Relaxed structures: NbWMo2S8

In NbWMo2S8, one S atom in 16 (site 4 of 4) was replaced by P, Se or I. All runs used one cell of 24 atoms, in which the atoms and the lattice relaxed.

P substituting for S (site 4 of 4) in NbWMo2S8 (Pmm2), 1 in 16, relaxed in PBE+D3(BJ) (VASP):
24
Lattice="-6.3798 0 0 3.1899 -0.0083 5.5373 0 11.8804 -0.018" pbc="T T T"
S -3.185 4.403 0.917
S -0.005 4.403 0.917
S -3.202 7.501 0.93
S 0.013 7.501 0.93
W -3.231 11.859 0.889
W 0.041 11.859 0.889
S -1.595 1.533 1.814
S -4.785 1.569 1.822
Mo -4.785 5.939 1.846
Mo -1.595 5.956 1.845
P -4.785 10.257 1.787
S -1.595 10.318 1.786
S -1.595 4.403 3.687
S 1.595 4.398 3.694
S -1.595 7.495 3.692
S 1.595 7.493 3.683
Nb -1.595 11.868 3.676
Nb 1.595 11.866 3.684
S -3.18 1.579 4.632
S -0.01 1.579 4.632
Mo -3.19 5.949 4.614
Mo 0 5.949 4.614
S -3.189 10.276 4.607
S -0.001 10.276 4.607

Se substituting for S (site 4 of 4) in NbWMo2S8 (Pmm2), 1 in 16, relaxed in PBE+D3(BJ) (VASP):
24
Lattice="-6.3933 0 0 3.1967 0.0015 5.5431 0 12.0121 0.0034" pbc="T T T"
W -3.18 0.029 0.896
W -0.017 0.029 0.896
S -3.198 4.446 0.926
S 0.001 4.446 0.926
S -3.193 7.538 0.922
S -0.004 7.538 0.922
S -4.795 1.559 1.821
S -1.598 1.59 1.826
Mo -4.795 5.995 1.849
Mo -1.598 5.992 1.85
Se -4.795 10.319 1.834
S -1.598 10.484 1.828
Nb -1.598 0.031 3.722
Nb 1.598 0.031 3.731
S -1.598 4.447 3.698
S 1.598 4.448 3.696
S -1.598 7.543 3.696
S 1.598 7.539 3.7
S -3.195 1.625 4.641
S -0.002 1.625 4.641
Mo -3.196 5.993 4.62
Mo -0.001 5.993 4.62
S -3.197 10.449 4.645
S 0 10.449 4.645

I substituting for S (site 4 of 4) in NbWMo2S8 (Pmm2), 1 in 16, relaxed in PBE+D3(BJ) (VASP):
24
Lattice="-6.409 0 0 3.2045 0.0043 5.5506 0 12.2469 0.0093" pbc="T T T"
W -3.166 0.108 0.899
W -0.039 0.108 0.899
S -3.208 4.511 0.928
S 0.003 4.511 0.928
S -3.192 7.599 0.918
S -0.012 7.599 0.918
S -4.807 1.605 1.828
S -1.602 1.678 1.826
I -4.807 10.375 1.848
S -1.602 10.788 1.841
Mo -4.807 6.064 1.85
Mo -1.602 6.054 1.854
Nb -1.602 0.113 3.717
S -1.602 4.51 3.703
S 1.602 4.514 3.699
S -1.602 7.615 3.699
S 1.602 7.602 3.713
Nb 1.602 0.114 3.752
Mo -3.201 6.058 4.624
Mo -0.003 6.058 4.624
S -3.207 1.705 4.658
S 0.003 1.705 4.658
S -3.203 10.763 4.659
S -0.001 10.763 4.659
